Crystal record: SrMg4S2O3 (Cm)

This crystal was derived from SrCa4S5 (C2/m) by replacing Ca by Mg, then replacing 60% of the S by O in an ordered pattern.

We optimised the atoms and lattice with plane-wave r2SCAN in our DFT code, keeping the symmetry. We then ran the hybrid HSE06 (VASP) on the result.

Computing times, on virtual CPUs of a shared Intel Xeon server
Method | k-points | One run
r2SCAN (our DFT code) | 6×6×6 | 3.7 min on 2 CPUs
mTASK (VASP) | 6×6×6 | not given
HSE06 (VASP) | 4×4×4 | not given
DSH+SOC (our DFT code) | 4×4×4 | 19 min on 4 CPUs
One run is the wall time to compute the 10-atom cell from scratch, at fixed geometry with those k-points, plus any analysis of its bands, orbitals and charges, which differs between methods. One run of DSH+SOC (our DFT code) leaves out the run for its permittivity.

An atom moved by 1.4 Å as the cell relaxed, so its bonds may not be those that it was built with. The cell's proportions changed by 48% as it relaxed. The formation energy's elemental references include the S8 molecule.

The crystal is monoclinic (Cm). Its primitive cell in JSON:
{"lattice_angstrom": [[0.0, -3.5592, 0.0], [-6.5726, 1.7796, 1.0613], [-0.4384, 1.7796, -6.7712]], "species": ["S", "S", "O", "O", "O", "Mg", "Mg", "Mg", "Mg", "Sr"], "fractional": [[0.9395, 0.4429, 0.436], [0.5935, 0.3051, 0.8819], [0.7598, 0.7772, 0.7424], [0.1805, 0.9573, 0.4037], [0.4114, 0.7251, 0.0978], [0.8563, 0.5841, 0.1284], [0.2125, 0.6415, 0.7835], [0.6378, 0.8215, 0.4541], [0.3804, 0.228, 0.5327], [0.0284, 0.0173, 0.0395]]}

Band gap (eV): r2SCAN gives 2.75, HSE06 gives 3.25
Formation energy (eV/atom): r2SCAN gives −2.306
Volume per atom (Å³): r2SCAN gives 16.01
Mean static permittivity: r2SCAN gives 9.6

In r2SCAN the gap is indirect; the valence edge is mainly S p. mTASK in the program VASP disagrees on the band gap, giving 5.04 eV. The hybrid DSH+SOC in our DFT code disagrees on the band gap, giving 4.24 eV. Local-orbital PBEsol in the program CP2K has no result, as it failed a test of convergence. r2SCAN+D4 in our DFT code has no result, as its dispersion term jumps near this geometry.

At 0 K, r2SCAN finds no imaginary vibration at the zone centre.